Relaxed structures: WO3

One point defect at a time was put into strained WO3: O vacancy (site 2 of 2); W vacancy; W interstitial. The perfect cell has 32 atoms. Its lattice was held, and the atoms relaxed.

WO3 (P4/mmm), under -1% of biaxial strain in the (001) plane, relaxed in PBEsol (VASP):
{"group": "P4/mmm", "cell": {"a": 3.763, "c": 3.815}, "sites": [["O", "1b", 0, 0, 0.5], ["O", "2f", 0, 0.5, 0], ["W", "1a", 0, 0, 0]]}

A neutral O vacancy (site 2 of 2) in WO3 (P4/mmm), under -1% of biaxial strain in the (001) plane, 32-atom cell, spin-polarized, relaxed in PBEsol (VASP):
{"group": "Fmmm", "cell": {"a": 7.63, "b": 15.053, "c": 15.053}, "sites": [["O", "4a", 0, 0, 0], ["O", "8c", 0, 0.25, 0.25], ["O", "8h", 0, 0.2433, 0], ["O", "8i", 0, 0, 0.2495], ["O", "16j", 0.25, 0.25, 0.1252], ["O", "16m", 0, 0.1217, 0.3884], ["O", "16m", 0, 0.1242, 0.1276], ["O", "16n", 0.2473, 0, 0.3792], ["W", "8i", 0, 0, 0.121], ["W", "8i", 0, 0, 0.366], ["W", "16m", 0, 0.2492, 0.1243]]}

A neutral W vacancy in WO3 (P4/mmm), under -1% of biaxial strain in the (001) plane, 32-atom cell, spin-polarized, relaxed in PBEsol (VASP):
{"group": "I4/mmm", "cell": {"a": 10.644, "c": 7.63}, "sites": [["O", "4d", 0, 0.5, 0.25], ["O", "4e", 0, 0, 0.2453], ["O", "8f", 0.25, 0.25, 0.25], ["O", "8h", 0.1197, 0.1197, 0], ["O", "8h", 0.1247, 0.1247, 0.5], ["O", "16l", 0.1247, 0.3752, 0.5], ["W", "2b", 0, 0, 0.5], ["W", "4c", 0, 0.5, 0], ["W", "8h", 0.2352, 0.2352, 0]]}

A neutral W interstitial in WO3 (P4/mmm), under -1% of biaxial strain in the (001) plane, 32-atom cell, spin-polarized, relaxed in PBEsol (VASP):
{"group": "I4/mmm", "cell": {"a": 10.644, "c": 7.63}, "sites": [["O", "8i", 0, 0.1959, 0], ["O", "8j", 0, 0.2662, 0.5], ["O", "16k", 0.1256, 0.3744, 0.25], ["O", "16m", 0.1249, 0.1249, 0.2758], ["W", "2a", 0, 0, 0], ["W", "16n", 0, 0.2501, 0.26]]}
